Relaxed structures: MgCd3Se2Te2

Films of MgCd3Se2Te2 with (11-20) faces were cut to different thicknesses. Each has the bulk's composition, and bare surfaces. Indices refer to the conventional cell of the ordered crystal (P3m1). The in-plane lattice was held at the bulk's, and all atoms relaxed.

MgCd3Se2Te2 (P3m1), relaxed in PBE (VASP):
{"group": "P3m1", "cell": {"a": 4.504, "c": 14.664}, "sites": [["Cd", "1b", "1/3", "2/3", 0.5007], ["Cd", "1c", "2/3", "1/3", 0.2313], ["Cd", "1c", "2/3", "1/3", 0.7699], ["Mg", "1b", "1/3", "2/3", 0.9984], ["Se", "1b", "1/3", "2/3", 0.1757], ["Se", "1c", "2/3", "1/3", 0.953], ["Te", "1b", "1/3", "2/3", 0.6956], ["Te", "1c", "2/3", "1/3", 0.4271]]}

The (11-20) surface of MgCd3Se2Te2 (P3m1), 4.5 Å film, relaxed in PBE (VASP):
16
Lattice="14.664 0 0 0 7.8016 0 0 0 15.2521" pbc="T T F"
Te 4.657 1.306 6.108
Te 8.432 6.465 6.126
Se 12.144 1.251 6.419
Se 0.942 6.579 6.537
Cd 7.216 0.951 7.211
Cd 10.985 6.83 7.21
Mg 14.499 0.916 7.292
Cd 3.422 6.908 7.326
Cd 3.422 3.007 7.927
Cd 10.985 2.929 8.042
Mg 14.499 4.816 7.96
Cd 7.216 4.852 8.042
Se 0.942 2.678 8.716
Se 12.144 5.152 8.833
Te 8.432 2.564 9.126
Te 4.657 5.207 9.144

The (11-20) surface of MgCd3Se2Te2 (P3m1), 6.8 Å film, relaxed in PBE (VASP):
24
Lattice="14.664 0 0 0 7.8016 0 0 0 17.5043" pbc="T T F"
Te 4.493 1.506 6.193
Te 8.404 6.276 6.195
Se 12.11 1.422 6.435
Se 0.775 6.428 6.548
Cd 7.13 0.861 6.855
Cd 3.296 6.914 6.932
Mg 14.507 0.925 7.036
Cd 11.005 6.92 6.968
Cd 3.662 2.49 8.752
Te 8.427 2.533 8.752
Se 0.875 2.587 8.752
Cd 11.364 2.55 8.752
Mg 0.105 5.217 8.752
Te 4.648 5.218 8.752
Se 12.113 5.219 8.752
Cd 7.592 5.3 8.752
Mg 14.507 0.925 10.468
Cd 11.005 6.92 10.536
Cd 7.13 0.861 10.649
Cd 3.296 6.914 10.572
Se 0.775 6.428 10.956
Se 12.11 1.422 11.069
Te 4.493 1.506 11.311
Te 8.404 6.276 11.309

The (11-20) surface of MgCd3Se2Te2 (P3m1), 9.0 Å film, relaxed in PBE (VASP):
32
Lattice="14.664 0 0 0 7.8016 0 0 0 19.7564" pbc="T T F"
Te 4.498 1.456 6.081
Te 8.421 6.334 6.109
Se 12.092 1.365 6.458
Se 0.75 6.476 6.585
Cd 7.105 0.857 6.906
Cd 3.26 6.96 7.022
Cd 10.966 6.899 7.112
Mg 14.426 0.895 7.269
Cd 3.59 2.547 8.536
Cd 7.47 5.251 8.538
Cd 11.285 2.595 8.656
Mg 0.107 5.192 8.706
Te 8.392 2.553 8.77
Te 4.581 5.225 8.793
Se 12.129 5.197 8.828
Se 0.859 2.611 8.852
Se 12.129 1.296 10.928
Se 0.859 6.512 10.904
Te 4.581 1.325 10.964
Te 8.392 6.454 10.987
Mg 0.107 1.291 11.05
Cd 11.285 6.496 11.101
Cd 7.47 1.35 11.219
Cd 3.59 6.448 11.22
Mg 14.426 4.796 12.488
Cd 10.966 2.998 12.644
Cd 3.26 3.059 12.734
Cd 7.105 4.758 12.851
Se 0.75 2.575 13.171
Se 12.092 5.266 13.298
Te 8.421 2.433 13.647
Te 4.498 5.357 13.675

The (11-20) surface of MgCd3Se2Te2 (P3m1), 11.3 Å film, relaxed in PBE (VASP):
40
Lattice="14.664 0 0 0 7.8016 0 0 0 22.0085" pbc="T T F"
Te 4.462 1.48 6.078
Te 8.406 6.314 6.104
Se 12.067 1.386 6.511
Se 0.705 6.458 6.666
Cd 7.08 0.847 6.828
Cd 3.224 6.969 6.959
Cd 10.944 6.907 7.097
Mg 14.4 0.897 7.29
Cd 3.571 2.543 8.564
Cd 7.479 5.261 8.567
Te 8.389 2.559 8.663
Te 4.587 5.213 8.671
Se 0.848 2.626 8.85
Cd 11.281 2.573 8.754
Mg 0.074 5.2 8.821
Se 12.105 5.184 8.8
Mg 0.14 1.308 11.004
Te 4.508 1.34 11.004
Cd 7.377 1.315 11.004
Se 12.168 1.295 11.004
Se 0.817 6.514 11.004
Cd 3.533 6.458 11.004
Te 8.411 6.459 11.004
Cd 11.292 6.508 11.004
Se 0.848 2.626 13.159
Mg 0.074 5.2 13.188
Se 12.105 5.184 13.208
Te 8.389 2.559 13.346
Cd 11.281 2.573 13.255
Te 4.587 5.213 13.338
Cd 3.571 2.543 13.444
Cd 7.479 5.261 13.441
Mg 14.4 0.897 14.718
Cd 10.944 6.907 14.911
Cd 3.224 6.969 15.05
Cd 7.08 0.847 15.18
Se 0.705 6.458 15.343
Se 12.067 1.386 15.497
Te 4.462 1.48 15.93
Te 8.406 6.314 15.904
